Relaxed structures: MgSnIn4Se8

One point defect at a time was put into MgSnIn4Se8: In vacancy (4-fold site); In vacancy (6-fold site). The perfect cell has 28 atoms. Its lattice was held, and the atoms relaxed.

MgSnIn4Se8 (R3m), relaxed in r2SCAN:
{"group": "R3m", "cell": {"a": 8.173, "c": 19.81}, "sites": [["In", "3a", 0, 0, 0.241], ["In", "9b", 0.1701, 0.3402, 0.4544], ["Mg", "3a", 0, 0, 0.9997], ["Se", "3a", 0, 0, 0.3787], ["Se", "3a", 0, 0, 0.8661], ["Se", "9b", 0.0085, 0.5043, 0.3798], ["Se", "9b", 0.1756, 0.3511, 0.1993], ["Sn", "3a", 0, 0, 0.6265]]}

MgSnIn4Se8 (R3m), relaxed in PBEsol:
{"group": "R3m", "cell": {"a": 8.138, "c": 19.657}, "sites": [["In", "3a", 0, 0, 0.2418], ["In", "9b", 0.1699, 0.3397, 0.4545], ["Mg", "3a", 0, 0, 0.9991], ["Se", "3a", 0, 0, 0.3795], ["Se", "3a", 0, 0, 0.8655], ["Se", "9b", 0.0097, 0.5049, 0.3791], ["Se", "9b", 0.1762, 0.3524, 0.1999], ["Sn", "3a", 0, 0, 0.6262]]}

A neutral In vacancy (4-fold site) in MgSnIn4Se8 (R3m), 28-atom cell, relaxed in r2SCAN:
27
Lattice="-4.0863 7.0776 0 4.0863 7.0776 0 0 -4.7184 -13.2069" pbc="T T T"
Se 0 0 -12.304
Se -1.946 3.595 -12.299
Se 1.946 3.595 -12.299
Se 0 6.966 -12.299
In 0 2.317 -10.668
In -2.079 5.919 -10.668
In 2.079 5.919 -10.668
Se 0 4.718 -9.278
Se 0 -2.24 -9.167
Se -1.94 1.12 -9.167
Se 1.94 1.12 -9.167
Sn 0 0 -7.705
Mg 0 4.718 -6.685
Se 0 2.189 -5.851
Se -2.19 5.983 -5.851
Se 2.19 5.983 -5.851
Se 0 9.437 -5.58
In -2.046 8.255 -4.264
In 2.046 8.255 -4.264
In 0 11.8 -4.264
Se 0 0 -2.739
Se -2.146 3.479 -2.579
Se 2.146 3.479 -2.579
Se 0 7.196 -2.579
In 0 4.718 -1.709
Sn 0 9.437 -0.725
Mg 0 0 -0.058

A neutral In vacancy (4-fold site) in MgSnIn4Se8 (R3m), 28-atom cell, relaxed in PBEsol:
27
Lattice="-4.0688 7.0474 0 4.0688 7.0474 0 0 -4.6982 -13.1044" pbc="T T T"
Se 0 0 -12.195
Se -1.933 3.582 -12.199
Se 1.933 3.582 -12.199
Se 0 6.93 -12.199
In 0 2.303 -10.581
In -2.074 5.896 -10.581
In 2.074 5.896 -10.581
Se 0 4.698 -9.211
Se 0 -2.249 -9.096
Se -1.948 1.125 -9.096
Se 1.948 1.125 -9.096
Sn 0 0 -7.649
Mg 0 4.698 -6.62
Se 0 2.176 -5.804
Se -2.185 5.959 -5.804
Se 2.185 5.959 -5.804
Se 0 9.396 -5.553
In -2.037 8.221 -4.233
In 2.037 8.221 -4.233
In 0 11.748 -4.233
Se 0 0 -2.727
Se -2.148 3.458 -2.561
Se 2.148 3.458 -2.561
Se 0 7.178 -2.561
In 0 4.698 -1.697
Sn 0 9.396 -0.722
Mg 0 0 -0.063

A neutral In vacancy (6-fold site) in MgSnIn4Se8 (R3m), 28-atom cell, relaxed in r2SCAN:
27
Lattice="-4.0863 7.0776 0 4.0863 7.0776 0 0 -4.7184 -13.2069" pbc="T T T"
Se -1.901 3.609 -12.387
Se 1.967 3.583 -12.392
Se 0.011 6.919 -12.387
Se -0.022 0.012 -12.243
In 0.001 2.406 -10.798
In -1.998 5.872 -10.817
In 2.003 5.873 -10.798
Se 0.003 4.717 -9.307
Se -0.008 -2.154 -9.186
Se -1.964 1.134 -9.153
Se 1.861 1.083 -9.186
In -0.113 9.502 -8.143
Sn -0.134 0.078 -7.241
Mg 0.124 4.647 -6.673
Se -2.142 5.955 -5.846
Se -0.017 2.245 -5.742
Se 2.133 5.969 -5.742
Se 0.049 9.409 -5.568
In -2.108 8.233 -4.185
In -0.012 11.864 -4.185
Se 0.086 -0.049 -2.698
Se -2.118 3.343 -2.68
Se 0.132 7.24 -2.68
Se 2.115 3.497 -2.537
In -0.19 4.828 -1.76
Sn 0.085 9.388 -0.971
Mg -4.011 7.034 -0.173

A neutral In vacancy (6-fold site) in MgSnIn4Se8 (R3m), 28-atom cell, relaxed in PBEsol:
27
Lattice="-4.0688 7.0474 0 4.0688 7.0474 0 0 -4.6982 -13.1044" pbc="T T T"
Se -1.878 3.599 -12.302
Se 1.96 3.567 -12.303
Se 0.013 6.875 -12.302
Se -0.023 0.013 -12.147
In 0.006 2.397 -10.715
In -1.992 5.848 -10.733
In 1.996 5.844 -10.715
Se 0.002 4.697 -9.234
Se -0.009 -2.132 -9.104
Se -1.952 1.127 -9.091
Se 1.842 1.074 -9.104
In -0.104 9.456 -8.077
Sn -0.14 0.081 -7.179
Mg 0.146 4.614 -6.602
Se -2.134 5.93 -5.798
Se -0.072 2.233 -5.64
Se 2.099 5.993 -5.64
Se 0.062 9.361 -5.496
In -2.097 8.198 -4.151
In -0.01 11.812 -4.151
Se 0.052 -0.03 -2.692
Se -2.094 3.297 -2.713
Se 0.167 7.213 -2.713
Se 2.108 3.481 -2.526
In -0.194 4.81 -1.759
Sn 0.089 9.345 -0.982
Mg -3.984 6.999 -0.17
